Crystal record: CsTiTeSe (Cc)

This crystal was built from CsTiTe2 (C2/c) by replacing 50% of the Te by Se in an ordered pattern.

Method
Structure relaxed by HSE06 in our DFT code. Also run on that structure: r2SCAN+SOC (VASP). Relaxed separately: r2SCAN (our DFT code).

Computing times, on virtual CPUs of a shared AMD EPYC server
Method | k-points | One run
HSE06 (our DFT code) | 2×2×3 | 1.7 min on 2 CPUs
r2SCAN (our DFT code) | 4×4×5 | 2.2 min on 2 CPUs
r2SCAN+rVV10 (our DFT code) | 4×4×5 | 75 s on 2 CPUs
SCAN+rVV10 (VASP) | 4×4×5 | not given
r2SCAN+SOC (VASP) | 4×4×5 | not given
PBE0 (our DFT code) | 2×2×3 | 1.9 min on 2 CPUs
PBEsol+DMFT (w2dynamics) | 6×6×6 | not given
One run is the wall time to compute the 8-atom cell from scratch, at fixed geometry with those k-points, plus any analysis of its bands, orbitals and charges, which differs between methods. Semilocal runs correct the energies, forces and stresses of HSE06 (our DFT code) and PBE0 (our DFT code) for a coarse k-mesh, and a single run's time leaves them out. DMFT's k-points and times are for primitive cells, which can have fewer atoms, and one run covers its bands and all the iterations of its loop.

The HSE06 k-mesh is coarse, which can put its gap about 0.05 eV off. Bulk CsTiTeSe was computed with parallel spins. At its relaxed geometry under PBEsol, the lower of two antiparallel starts ends within 15 meV per magnetic atom, so the true order is left open.

Structure
data_CsTiTeSe
_symmetry_space_group_name_H-M 'Cc'
_symmetry_Int_Tables_number 9
_cell_length_a 8.239
_cell_length_b 13.55
_cell_length_c 6.25
_cell_angle_alpha 90
_cell_angle_beta 112.51
_cell_angle_gamma 90
loop_
_atom_site_label
_atom_site_fract_x
_atom_site_fract_y
_atom_site_fract_z
Ti1 0.4905 0.0023 0.2418
Se1 0.3089 0.0949 0.8955
Te1 0.1917 0.387 0.0984
Cs1 0.009 0.1431 0.2644

Properties
Property | HSE06 | r2SCAN | r2SCAN+SOC
Band gap (eV) | 1.89 | 0.89 | 0.88
Formation energy (eV/atom) | −1.272 | −1.302 | n/a
Spin moment per atom (μB) | 0.25 | 0.25 | 0.25
Volume per atom (Å³) | 40.28 | 39.67 | n/a
Bulk modulus (GPa) | 12 | 13 | n/a
Shear modulus (GPa) | 5 | 6 | n/a

PBE0 typically makes a semiconductor's gap 0.5 eV too wide. The hybrid PBE0 in our DFT code disagrees on the band gap, giving 2.64 eV. LDA in the program GPAW disagrees on the band gap, giving 0.15 eV. Dynamical mean-field theory (PBEsol+DMFT in w2dynamics; U = 3.7 eV and J = 0.57 eV on Ti d; a static U of 3 eV on Se p and 2 eV on Te p) describes the paramagnet at 600 K. Such results depend on U and J, and some true Mott insulators stay metals. The paramagnet is a metal whose quasiparticles are damped, so its mass enhancement is rough. It has a mass enhancement of 2.3 and unscreened d moments of up to 0.7 μB.

Stability
At 0 K, PBEsol in our DFT code finds no imaginary vibration at the zone centre.